Relaxed structures: Ni2GeO4

In Ni2GeO4, one Ni atom in 8 was replaced by Fe or Pt. All runs used one cell of 28 atoms, in which the atoms and the lattice relaxed.

Fe substituting for Ni in Ni2GeO4 (I41/amd), 1 in 8, spin-polarized, relaxed in r2SCAN (VASP):
{"group": "P2/m", "cell": {"a": 5.816, "b": 5.852, "c": 8.251, "beta": 90.55}, "sites": [["Fe", "1d", 0.5, 0, 0], ["Ge", "2m", 0.2481, 0, 0.3777], ["Ge", "2n", 0.2462, 0.5, 0.127], ["Ni", "1a", 0, 0, 0], ["Ni", "1f", 0, 0.5, 0.5], ["Ni", "1h", 0.5, 0.5, 0.5], ["Ni", "4o", 0.2511, 0.2499, 0.75], ["O", "2m", 0.0025, 0, 0.7502], ["O", "2m", 0.4977, 0, 0.2537], ["O", "2n", 0.0031, 0.5, 0.7482], ["O", "2n", 0.5, 0.5, 0.7489], ["O", "4o", 0.2472, 0.2523, 0.001], ["O", "4o", 0.2492, 0.251, 0.5013]]}

Fe substituting for Ni in Ni2GeO4 (I41/amd), 1 in 8, spin-polarized, relaxed in PBEsol (VASP):
{"group": "P2/m", "cell": {"a": 5.797, "b": 5.835, "c": 8.221, "beta": 90.52}, "sites": [["Fe", "1d", 0.5, 0, 0], ["Ge", "2m", 0.2465, 0, 0.3778], ["Ge", "2n", 0.2463, 0.5, 0.1277], ["Ni", "1a", 0, 0, 0], ["Ni", "1f", 0, 0.5, 0.5], ["Ni", "1h", 0.5, 0.5, 0.5], ["Ni", "4o", 0.2523, 0.2495, 0.7504], ["O", "2m", 0.0057, 0, 0.7519], ["O", "2m", 0.4984, 0, 0.2512], ["O", "2n", 0.0064, 0.5, 0.7475], ["O", "2n", 0.4976, 0.5, 0.7477], ["O", "4o", 0.2483, 0.2496, 0.0002], ["O", "4o", 0.2493, 0.2532, 0.5025]]}

Pt substituting for Ni in Ni2GeO4 (I41/amd), 1 in 8, spin-polarized, relaxed in r2SCAN (VASP):
28
Lattice="0.0396 4.1512 -4.2647 -0.0353 4.0975 4.2096 8.2134 0.0038 -0.0741" pbc="T T T"
O 1.036 3.145 -3.18
Ni 3.08 3.099 -3.203
O 5.148 3.181 -3.25
O 3.089 5.181 -3.198
Pt 5.149 5.183 -3.244
Ge 2.039 6.208 -2.131
Ni 3.111 1.057 -1.111
Ni 1.022 3.106 -1.074
O 3.088 3.123 -1.081
O 7.17 3.093 -1.142
O 1.011 5.169 -1.101
Ni 7.146 5.159 -1.112
O 3.066 7.235 -1.088
Ni 5.131 7.232 -1.139
O 1.033 1.042 -1.048
O 5.179 5.255 -0.639
Ge 4.056 4.14 0.052
O 7.269 5.163 0.94
O 7.169 1.035 0.975
O 5.11 3.035 1.027
O 1.009 3.066 1.032
Ni 7.178 3.116 0.98
Ni 1.005 5.155 1.03
O 2.954 5.15 1.047
Ge 6.166 6.172 1.935
O 5.044 5.058 2.626
O 7.157 3.078 3.074
Ge -0.03 4.101 4.192

Pt substituting for Ni in Ni2GeO4 (I41/amd), 1 in 8, spin-polarized, relaxed in PBEsol (VASP):
28
Lattice="0.037 4.139 -4.2326 -0.0303 4.0914 4.1837 8.2003 0.0061 -0.0664" pbc="T T T"
O 5.121 3.183 -3.233
O 3.098 5.156 -3.192
Pt 5.139 5.171 -3.213
O 1.037 3.124 -3.143
Ge 2.039 6.193 -2.114
Ni 1.021 3.098 -1.064
O 3.074 3.106 -1.08
O 7.167 3.097 -1.115
O 1.004 5.146 -1.081
Ni 7.147 5.15 -1.094
O 3.075 7.228 -1.067
Ni 5.124 7.217 -1.122
O 1.037 1.051 -1.047
O 5.186 5.25 -0.64
Ge 4.05 4.13 0.056
O 7.268 5.143 0.937
O 7.143 1.047 0.998
O 5.12 3.02 1.039
O 1.004 3.073 1.015
Ni 7.176 3.118 0.987
Ni 1.005 5.144 1.028
Ni 3.035 7.176 1.003
O 2.943 5.152 1.052
Ge 6.161 6.165 1.934
O 5.025 5.044 2.629
O 7.136 3.066 3.056
Ni 3.064 5.144 3.084
Ge -0.029 4.095 4.17
